Tetragonal Fe2Mn from first principles

Fe2Mn was modelled from Fe2Ni (Fmmm; itself made from Fe by substitution) by replacing Ni by Mn.

Method
Structure relaxed by PBEsol in the program VASP. Also run on that structure: r2SCAN (VASP). Relaxed separately: the machine-learned potential MACE-MPA-0.

Computing times, on virtual CPUs of a shared server
Method | k-points | One run
PBEsol (VASP) | 14×14×14 | 2.4 min on 2 CPUs
r2SCAN (VASP) | 14×14×14 | 7.3 min on 2 CPUs
MACE-MPA-0 | n/a | under 1 s on 1 CPU
One run is the wall time to compute the 3-atom cell from scratch, at fixed geometry with those k-points, plus any analysis of its bands, orbitals and charges, which differs between methods.

The density of states is a broadened average over interpolated bands, and can be 20% or more from the value at the Fermi level itself. The formation energy's elemental references include antiferromagnetic fcc Mn. The Fermi velocity is from interpolated bands, which at times puts it 10 to 20% too low. Bulk Fe2Mn was computed with parallel spins. At its relaxed geometry under PBEsol, the lower of two antiparallel starts ends within 15 meV per magnetic atom, so the true order is left open.

Structure
The crystal is tetragonal (I4/mmm). Its primitive cell in POSCAR format:
Fe2Mn
1.0
1.7173 1.7173 0
-1.7173 1.7173 0
1.7173 0 5.2855
Fe Mn
2 1
Direct
0.1633 0.8367 0.6734
0.8367 0.1633 0.3266
0.5 0.5 0

Stability
At 0 K, MACE-MPA-0 finds no imaginary vibration in a supercell of 48 atoms.

Properties
Property | Method and value
Formation energy (eV/atom) | MACE-MPA-0 gives 0.078
Spin moment per atom (μB) | r2SCAN gives 2.59
Volume per atom (Å³) | MACE-MPA-0 gives 10.95
Bulk modulus (GPa) | MACE-MPA-0 gives 97
Density of states at E_F (states/eV per atom) | r2SCAN gives 1.16
Mean Fermi velocity (10⁵ m/s) | r2SCAN gives 2.9